Relaxed structures: Cd6SSe2Te3

In Cd6SSe2Te3, every Cd atom was replaced by Zn, Hg or Pb. Each began in the structure of Cd6SSe2Te3, and the atoms and the lattice relaxed within its symmetry.

Hg6SSe2Te3 (P3m1), held on the lattice of Cd6SSe2Te3, relaxed in PBEsol (GPAW):
{"group": "P3m1", "cell": {"a": 4.404, "c": 21.609}, "sites": [["Hg", "1a", 0, 0, 0.0019], ["Hg", "1a", 0, 0, 0.4987], ["Hg", "1b", "1/3", "2/3", 0.1613], ["Hg", "1b", "1/3", "2/3", 0.6769], ["Hg", "1c", "2/3", "1/3", 0.3393], ["Hg", "1c", "2/3", "1/3", 0.8237], ["S", "1b", "1/3", "2/3", 0.7937], ["Se", "1a", 0, 0, 0.1233], ["Se", "1c", "2/3", "1/3", 0.4606], ["Te", "1a", 0, 0, 0.6274], ["Te", "1b", "1/3", "2/3", 0.2901], ["Te", "1c", "2/3", "1/3", 0.953]]}
